Computed properties of Mg4CdZnSe6 (P2/m)

Mg4CdZnSe6 was derived from Mg4CdZnO6 (P2/m; itself made from Mg2ZnO3 by substitution) by replacing O by Se.

How was it computed?
Our DFT code relaxed the cell in PBEsol, with our DFT code's soft PAW datasets, plane waves to 420 eV, Gaussian smearing of 0.02 eV. That geometry also served for the hybrid HSE06 (our DFT code). A copy was also relaxed with the machine-learned potential PET-MAD-S 1.6.

Computing times, on virtual CPUs of a shared AMD EPYC server
Method | k-points | One run
PBEsol (our DFT code) | 4×7×3 | 40 s on 1 CPU
r2SCAN (our DFT code) | 4×7×3 | 88 s on 1 CPU
mTASK (VASP) | 4×7×3 | not given
HSE06 (our DFT code) | 2×4×2 | 1.7 min on 1 CPU
HISS (our DFT code) | 2×4×2 | 2 min on 1 CPU
PET-MAD-S 1.6 | n/a | under 1 s on 1 CPU
One run is the wall time to compute the 12-atom cell from scratch, at fixed geometry with those k-points, plus any analysis of its bands, orbitals and charges, which differs between methods.

Where are the atoms?
The crystal is monoclinic (P2/m). Its primitive cell in POSCAR format:
Mg4CdZnSe6
1.0
6.6929 0 0.0058
0 3.8607 0
0.0081 0 9.4343
Se Mg Zn Cd
6 4 1 1
Direct
0.1572 0.5 0.1632
0.3218 0 0.8314
0 0 0.5
0.6782 0 0.1686
0.8428 0.5 0.8368
0.5 0.5 0.5
0.1663 0.5 0.6636
0.3333 0 0.3309
0.6667 0 0.6691
0.8337 0.5 0.3364
0 0 0
0.5 0.5 0

What is known of its stability?
At 0 K, PBEsol finds no imaginary vibration at the zone centre.

What does the calculation predict?
Property | Method and value
Band gap (eV) | PBEsol gives 0.63, HSE06 gives 1.53
Formation energy (eV/atom) | PBEsol gives −0.970
Volume per atom (Å³) | PBEsol gives 20.31, PET-MAD-S 1.6 gives 20.69
Bulk modulus (GPa) | PBEsol gives 68, PET-MAD-S 1.6 gives 67
Harmonic-mean electron mass (m_e) | PBEsol gives 0.240
Harmonic-mean hole mass (m_e) | PBEsol gives 0.76

In PBEsol the gap is indirect; the valence edge is mainly Se p; the conduction edge is mainly Mg s and Zn s. mTASK in the program VASP disagrees on the band gap, giving 2.34 eV. The hybrid HISS in our DFT code disagrees on the band gap, giving 1.92 eV.